Relaxed structures: In7As6Sb

In In7As6Sb, every In atom was replaced by Al or Ga. Each began in the structure of In7As6Sb, and the atoms and the lattice relaxed within its symmetry.

Ga7As6Sb (R3m), held on the lattice of In7As6Sb, relaxed in PBEsol:
{"group": "R3m", "cell": {"a": 4.349, "c": 74.591}, "sites": [["As", "3a", 0, 0, 0.0005], ["As", "3a", 0, 0, 0.1407], ["As", "3a", 0, 0, 0.2872], ["As", "3a", 0, 0, 0.4273], ["As", "3a", 0, 0, 0.5737], ["As", "3a", 0, 0, 0.7139], ["Ga", "3a", 0, 0, 0.0357], ["Ga", "3a", 0, 0, 0.1755], ["Ga", "3a", 0, 0, 0.3225], ["Ga", "3a", 0, 0, 0.4623], ["Ga", "3a", 0, 0, 0.6092], ["Ga", "3a", 0, 0, 0.749], ["Ga", "3a", 0, 0, 0.8957], ["Sb", "3a", 0, 0, 0.8567]]}
